Relaxed structures: Fe4CoSi

The outermost plane of Fe on both faces of a (101) film of Fe4CoSi was replaced by Mn, Ni or Os. The film has 24 atoms in its cell. They relaxed, at the in-plane lattice that an earlier step gave it.

A (101) film of Fe4CoSi, about 11 Å thick (on the ordered crystal's own axes), spin-polarized, relaxed in PBEsol:
24
Lattice="8.7106 0 0 0 2.7938 0 0 0 22.7283" pbc="T T F"
Fe 5.391 0 6.564
Fe 0.912 1.397 6.585
Si 3.537 1.397 7.321
Co 7.824 0 7.375
Fe 1.794 0 8.233
Fe 6.06 1.397 8.3
Fe 4.262 0 9.137
Fe 8.688 1.397 9.135
Co 6.929 0 10.063
Si 2.568 1.397 10.051
Fe 0.854 0 10.917
Fe 5.134 1.397 10.908
Fe 3.376 0 11.811
Fe 7.807 1.397 11.821
Co 6.011 0 12.665
Si 1.662 1.397 12.677
Fe 8.679 0 13.592
Fe 4.253 1.397 13.593
Fe 6.881 1.397 14.428
Fe 2.436 0 14.495
Co 5.116 0 15.353
Si 0.693 1.397 15.407
Fe 3.318 1.397 16.143
Fe 7.55 0 16.164

A (101) film of Fe4CoSi, about 11 Å thick (on the ordered crystal's own axes), spin-polarized, relaxed in r2SCAN:
24
Lattice="8.7106 0 0 0 2.7938 0 0 0 22.7283" pbc="T T F"
Fe 5.626 0 6.342
Fe 0.977 1.397 6.38
Si 3.694 1.397 7.076
Co 7.944 0 7.263
Fe 1.912 0 8.033
Fe 6.155 1.397 8.209
Fe 4.329 0 8.998
Fe 0.092 1.397 9.077
Si 2.625 1.397 9.87
Co 6.999 0 10.031
Fe 5.136 1.397 10.866
Fe 0.955 0 10.952
Fe 3.275 0 11.777
Fe 7.804 1.397 11.862
Co 5.942 0 12.697
Si 1.605 1.397 12.858
Fe 8.611 0 13.73
Fe 4.138 1.397 13.651
Fe 6.786 1.397 14.52
Fe 2.318 0 14.696
Co 4.996 0 15.465
Si 0.536 1.397 15.653
Fe 3.253 1.397 16.349
Fe 7.314 0 16.386

A (101) film of Fe4CoSi, about 11 Å thick (on the ordered crystal's own axes), with Mn for the outermost Fe, spin-polarized, relaxed in PBEsol:
24
Lattice="8.7106 0 0 0 2.7938 0 0 0 22.6015" pbc="T T F"
Mn 5.297 0 6.351
Mn 0.888 1.397 6.428
Si 3.473 1.397 7.301
Co 7.781 0 7.374
Fe 1.783 0 8.213
Fe 6.052 1.397 8.228
Fe 4.283 0 9.079
Fe 8.698 1.397 9.071
Co 6.916 0 9.997
Si 2.569 1.397 9.973
Fe 0.852 0 10.859
Fe 5.13 1.397 10.857
Fe 3.378 0 11.742
Fe 7.811 1.397 11.745
Co 6.025 0 12.604
Si 1.661 1.397 12.629
Fe 8.658 0 13.522
Fe 4.243 1.397 13.53
Fe 2.447 0 14.388
Fe 6.889 1.397 14.374
Co 5.159 0 15.228
Si 0.757 1.397 15.301
Mn 3.342 1.397 16.174
Mn 7.644 0 16.251

A (101) film of Fe4CoSi, about 11 Å thick (on the ordered crystal's own axes), with Mn for the outermost Fe, spin-polarized, relaxed in r2SCAN:
24
Lattice="8.7106 0 0 0 2.7938 0 0 0 22.6015" pbc="T T F"
Mn 5.506 0 6.032
Mn 0.998 1.397 6.224
Si 3.626 1.397 7.019
Co 7.851 0 7.224
Fe 1.967 0 8.136
Fe 6.095 1.397 8.107
Fe 4.256 0 8.97
Fe 0.053 1.397 8.979
Co 6.932 0 9.928
Si 2.571 1.397 10.053
Fe 0.83 0 10.822
Fe 5.15 1.397 10.843
Fe 3.4 0 11.78
Fe 7.791 1.397 11.759
Si 1.659 1.397 12.548
Co 6.009 0 12.674
Fe 8.685 0 13.631
Fe 4.177 1.397 13.623
Fe 2.264 0 14.465
Fe 6.846 1.397 14.495
Co 5.09 0 15.378
Si 0.604 1.397 15.583
Mn 3.232 1.397 16.378
Mn 7.435 0 16.569

A (101) film of Fe4CoSi, about 11 Å thick (on the ordered crystal's own axes), with Ni for the outermost Fe, spin-polarized, relaxed in PBEsol:
24
Lattice="8.7106 0 0 0 2.7938 0 0 0 22.6015" pbc="T T F"
Ni 5.085 0 6.551
Ni 0.92 1.397 6.638
Si 3.419 1.397 7.246
Co 7.748 0 7.307
Fe 6.045 1.397 8.195
Fe 1.808 0 8.284
Fe 8.672 1.397 9.015
Fe 4.266 0 9.09
Co 6.913 0 9.974
Si 2.591 1.397 10.048
Fe 0.836 0 10.82
Fe 5.137 1.397 10.859
Fe 7.804 1.397 11.742
Fe 3.394 0 11.781
Co 6.028 0 12.627
Si 1.639 1.397 12.554
Fe 8.675 0 13.512
Fe 4.268 1.397 13.587
Fe 2.422 0 14.318
Fe 6.896 1.397 14.406
Co 5.193 0 15.294
Si 0.811 1.397 15.356
Ni 3.31 1.397 15.963
Ni 7.856 0 16.051

A (101) film of Fe4CoSi, about 11 Å thick (on the ordered crystal's own axes), with Ni for the outermost Fe, spin-polarized, relaxed in r2SCAN:
24
Lattice="8.7106 0 0 0 2.7938 0 0 0 22.6015" pbc="T T F"
Ni 5.235 0 6.39
Ni 1.106 1.397 6.492
Si 3.492 1.397 6.879
Co 7.896 0 7.203
Fe 6.152 1.397 8.082
Fe 1.931 0 8.179
Fe 4.233 0 8.91
Fe 0.027 1.397 8.993
Co 6.934 0 9.931
Si 2.567 1.397 10.085
Fe 0.812 0 10.83
Fe 5.146 1.397 10.814
Fe 3.418 0 11.771
Fe 7.795 1.397 11.787
Si 1.663 1.397 12.516
Co 6.007 0 12.67
Fe 4.203 1.397 13.608
Fe 8.707 0 13.692
Fe 2.299 0 14.422
Fe 6.789 1.397 14.519
Co 5.045 0 15.399
Si 0.738 1.397 15.722
Ni 3.124 1.397 16.11
Ni 7.706 0 16.212

A (101) film of Fe4CoSi, about 11 Å thick (on the ordered crystal's own axes), with Os for the outermost Fe, spin-polarized, relaxed in PBEsol:
24
Lattice="8.7106 0 0 0 2.7938 0 0 0 22.6015" pbc="T T F"
Os 5.158 0 6.445
Os 0.857 1.397 6.663
Co 7.607 0 7.081
Si 3.309 1.397 7.072
Fe 6.022 1.397 8.253
Fe 1.83 0 8.405
Fe 8.602 1.397 8.905
Fe 4.253 0 9.031
Co 6.908 0 9.999
Si 2.645 1.397 10.126
Fe 0.834 0 10.756
Fe 5.119 1.397 10.875
Fe 7.822 1.397 11.726
Fe 3.396 0 11.845
Si 1.585 1.397 12.476
Co 6.033 0 12.603
Fe 8.688 0 13.571
Fe 4.339 1.397 13.697
Fe 2.4 0 14.196
Fe 6.919 1.397 14.348
Co 5.333 0 15.52
Si 0.921 1.397 15.53
Os 3.373 1.397 15.938
Os 7.782 0 16.156

A (101) film of Fe4CoSi, about 11 Å thick (on the ordered crystal's own axes), with Os for the outermost Fe, spin-polarized, relaxed in r2SCAN (doubtful):
24
Lattice="8.7106 0 0 0 2.7938 0 0 0 22.6015" pbc="T T F"
Os 5.374 0 6.257
Os 1.125 1.397 6.27
Si 3.496 1.397 6.699
Co 7.957 0 7.197
Fe 6.164 1.397 8.121
Fe 1.916 0 8.16
Fe 4.215 0 8.822
Fe 0.041 1.397 9.02
Co 6.947 0 9.951
Si 2.572 1.397 10.046
Fe 5.136 1.397 10.791
Fe 0.822 0 10.859
Fe 3.408 0 11.742
Fe 7.804 1.397 11.811
Si 1.658 1.397 12.556
Co 5.993 0 12.65
Fe 4.189 1.397 13.581
Fe 0.015 0 13.78
Fe 2.314 0 14.441
Fe 6.777 1.397 14.48
Co 4.983 0 15.405
Si 0.734 1.397 15.902
Os 7.567 0 16.345
Os 3.105 1.397 16.332
